Relaxed structures: VCrP2Se8

Sheets with different numbers of (001) layers were taken from layered VCrP2Se8, stacked as in the bulk. Indices refer to the conventional cell of the ordered crystal (C2). Each sheet stands free in vacuum, and its atoms and in-plane lattice relaxed.

VCrP2Se8 (C2), spin-polarized, relaxed in rVV10:
{"group": "C2", "cell": {"a": 11.744, "b": 7.704, "c": 6.408, "beta": 91.13}, "sites": [["Cr", "2a", 0, 0.005, 0], ["P", "4c", 0.2051, 0.7601, 0.8345], ["Se", "4c", 0.097, 0.255, 0.2097], ["Se", "4c", 0.1261, 0.7614, 0.1582], ["Se", "4c", 0.1322, 0.5146, 0.6946], ["Se", "4c", 0.1326, 0.0005, 0.6909], ["V", "2a", 0, 0.5056, 0]]}

A sheet of VCrP2Se8 (C2), 1 layer, spin-polarized, relaxed in rVV10:
12
Lattice="6.9912 -0.0076 0 -2.7915 6.4097 0 0 0 16.9581" pbc="T T F"
Se 3.468 2.415 6.508
Se -1.474 5.563 6.471
Se 0.137 2.247 7.103
P 5.213 3.543 7.374
Se 1.97 5.682 7.505
Cr 0.028 0.043 8.479
V 2.119 3.23 8.479
Se 4.427 4.07 9.454
P 1.173 6.192 9.585
Se 2.007 1.021 9.855
Se 5.69 0.864 10.487
Se 0.834 4.143 10.451

A sheet of VCrP2Se8 (C2), 2 layers, spin-polarized, relaxed in rVV10:
24
Lattice="7.0061 -0.0012 0 -2.7916 6.4259 0 0 0 23.3652" pbc="T T F"
Se 3.496 2.425 6.496
Se -1.455 5.559 6.465
Se 0.149 2.244 7.096
P 5.242 3.549 7.376
Se 1.998 5.689 7.465
Cr 0.034 0.03 8.46
V 2.148 3.233 8.453
Se 4.444 4.08 9.455
P 1.187 6.204 9.538
Se 2.014 1.025 9.812
Se 5.693 0.869 10.45
Se 0.849 4.166 10.424
Se 3.378 2.507 12.942
Se -1.575 5.637 12.916
Se 0.033 2.324 13.553
P 5.113 3.629 13.827
Se 1.867 5.771 13.91
Cr 6.915 0.111 14.906
V 2.005 3.327 14.912
Se 4.317 4.167 15.901
P 1.062 6.291 15.989
Se 1.894 1.099 16.27
Se 5.573 0.948 16.9
Se 0.727 4.241 16.869
